Relaxed structures: CuGaS2

In CuGaS2, a fraction x of the Ga atoms was replaced by In. Every composition used one cell of 8 atoms with 2 of these sites, and the atoms and the lattice relaxed.

Cu2InGaS4 (I-4), relaxed in HSE06:
{"group": "I-4", "cell": {"a": 5.456, "c": 10.872}, "sites": [["Cu", "2a", 0, 0, 0], ["Cu", "2d", 0, 0.5, 0.75], ["Ga", "2b", 0, 0, 0.5], ["In", "2c", 0, 0.5, 0.25], ["S", "8g", 0.2347, 0.2576, 0.6188]]}
